Relaxed structures: Ag2CuTi

In Ag2CuTi at 16 GPa, every Ag atom was replaced by Li, Mg, Cd or Pt. Each began in the structure of Ag2CuTi, and the atoms and the lattice relaxed at 16 GPa within its symmetry.

Li2CuTi (P4/mmm), at 16 GPa, spin-polarized, relaxed in PBEsol (VASP):
{"group": "P4/mmm", "cell": {"a": 3.402, "c": 4.177}, "sites": [["Cu", "1c", 0.5, 0.5, 0], ["Li", "2e", 0, 0.5, 0.5], ["Ti", "1a", 0, 0, 0]]}

Mg2CuTi (P4/mmm), at 16 GPa, relaxed in PBEsol (VASP):
{"group": "P4/mmm", "cell": {"a": 3.753, "c": 4.103}, "sites": [["Cu", "1c", 0.5, 0.5, 0], ["Mg", "2e", 0, 0.5, 0.5], ["Ti", "1a", 0, 0, 0]]}

Cd2CuTi (P4/mmm), at 16 GPa, relaxed in PBEsol (VASP) (doubtful):
{"group": "P4/mmm", "cell": {"a": 3.913, "c": 3.966}, "sites": [["Cd", "2e", 0, 0.5, 0.5], ["Cu", "1c", 0.5, 0.5, 0], ["Ti", "1a", 0, 0, 0]]}

Pt2CuTi (P4/mmm), at 16 GPa, relaxed in PBEsol (VASP):
{"group": "P4/mmm", "cell": {"a": 3.841, "c": 3.591}, "sites": [["Cu", "1c", 0.5, 0.5, 0], ["Pt", "2e", 0, 0.5, 0.5], ["Ti", "1a", 0, 0, 0]]}
